NaLi3Be4Sb4 (I4mm)

This crystal was derived from NaBeAs (P4/nmm) by replacing As by Sb, then replacing 75% of the Na by Li in an ordered pattern.

The geometry is from HSE06 (VASP, 520 eV cutoff) under symmetry constraints. Single-point runs followed with MGGAC (VASP). Values from r2SCAN (VASP) and the machine-learned potential PET-OMAD-S follow a separate relaxation.

Computing times, on virtual CPUs of a shared Intel Xeon server
Method | k-points | One run
HSE06 (VASP) | 3×3×3 | 4.8 min on 4 CPUs
r2SCAN (VASP) | 5×5×5 | 3.6 min on 1 CPU
MGGAC (VASP) | 5×5×5 | 3.8 min on 1 CPU
DD-RSH-CAM (VASP) | 3×3×3 | 1.8 min on 6 CPUs
PET-OMAD-S | n/a | under 1 s on 1 CPU
One run is the wall time to compute the 12-atom cell from scratch, at fixed geometry with those k-points, plus any analysis of its bands, orbitals and charges, which differs between methods. One run of DD-RSH-CAM (VASP) leaves out the run for its permittivity. Semilocal runs correct the energies, forces and stresses of HSE06 (VASP) for a coarse k-mesh, and a single run's time leaves them out.

Spin-orbit coupling is left out of the properties listed below, though the crystal holds Sb. MGGAC is a meta-GGA whose exchange comes from a model hole and depends on the kinetic energy density alone. The HSE06 k-mesh is coarse, which can put its gap about 0.05 eV off.

{"space_group": "I4mm (No. 107)", "abc_angstrom": [5.767, 5.767, 13.629], "angles": [90, 90, 90], "sites": [["Be", "8c", 0.2456, 0.2456, 0.2507], ["Li", "4b", 0, 0.5, 0.4174], ["Li", "2a", 0, 0, 0.5853], ["Na", "2a", 0, 0, 0.0737], ["Sb", "4b", 0, 0.5, 0.14], ["Sb", "2a", 0, 0, 0.3667], ["Sb", "2a", 0, 0, 0.8565]]}

Li has 5 Sb at 2.96 to 3.03 Å.

Property | HSE06 | r2SCAN | PET-OMAD-S | MGGAC
Band gap (eV) | 1.20 | 0.89 | n/a | 1.33
Formation energy (eV/atom) | −0.258 | −0.269 | −0.211 | n/a
Volume per atom (Å³) | 18.88 | 19.09 | 18.50 | n/a
Bulk modulus (GPa) | n/a | n/a | 42 | n/a
Harmonic-mean electron mass (m_e) | n/a | 0.324 | n/a | 0.337
Harmonic-mean hole mass (m_e) | n/a | 0.25 | n/a | 0.30

PBEsol in the program VASP disagrees on the harmonic-mean electron mass, giving 0.574 m_e.

At 0 K, PBEsol in the program VASP finds no imaginary vibration at the zone centre. Its HSE06 energy of mixing from NaBeSb and LiBeSb in the P4/nmm structure is +15 meV/atom.